Relaxed structures: CuCoAs

In CuCoAs, one As atom in 8 was replaced by Sn or Bi. All runs used one cell of 24 atoms, in which the atoms and the lattice relaxed.

Sn substituting for As in CuCoAs (P4/nmm), 1 in 8, spin-polarized, relaxed in PBEsol:
{"group": "I4mm", "cell": {"a": 7.405, "c": 11.385}, "sites": [["As", "2a", 0, 0, 0.8704], ["As", "4b", 0, 0.5, 0.3713], ["As", "8c", 0.2489, 0.2489, 0.1302], ["Co", "8d", 0, 0.2517, 0.9988], ["Co", "8d", 0, 0.2565, 0.5053], ["Cu", "2a", 0, 0, 0.1417], ["Cu", "2a", 0, 0, 0.6575], ["Cu", "4b", 0, 0.5, 0.1618], ["Cu", "8c", 0.2464, 0.2464, 0.8421], ["Sn", "2a", 0, 0, 0.3585]]}

Bi substituting for As in CuCoAs (P4/nmm), 1 in 8, spin-polarized, relaxed in r2SCAN:
{"group": "I4mm", "cell": {"a": 7.577, "c": 11.335}, "sites": [["As", "2a", 0, 0, 0.8754], ["As", "4b", 0, 0.5, 0.3742], ["As", "8c", 0.2493, 0.2493, 0.1279], ["Bi", "2a", 0, 0, 0.3551], ["Co", "8d", 0, 0.2546, 0.0003], ["Co", "8d", 0, 0.2569, 0.5056], ["Cu", "2a", 0, 0, 0.1323], ["Cu", "2a", 0, 0, 0.6577], ["Cu", "4b", 0, 0.5, 0.1622], ["Cu", "8c", 0.2393, 0.2393, 0.8428]]}

Bi substituting for As in CuCoAs (P4/nmm), 1 in 8, spin-polarized, relaxed in PBEsol:
{"group": "I4mm", "cell": {"a": 7.44, "c": 11.418}, "sites": [["As", "2a", 0, 0, 0.8741], ["As", "4b", 0, 0.5, 0.3717], ["As", "8c", 0.2498, 0.2498, 0.1304], ["Bi", "2a", 0, 0, 0.3525], ["Co", "8d", 0, 0.2546, 0.0004], ["Co", "8d", 0, 0.2558, 0.5053], ["Cu", "2a", 0, 0, 0.1336], ["Cu", "2a", 0, 0, 0.6598], ["Cu", "4b", 0, 0.5, 0.1623], ["Cu", "8c", 0.2383, 0.2383, 0.842]]}
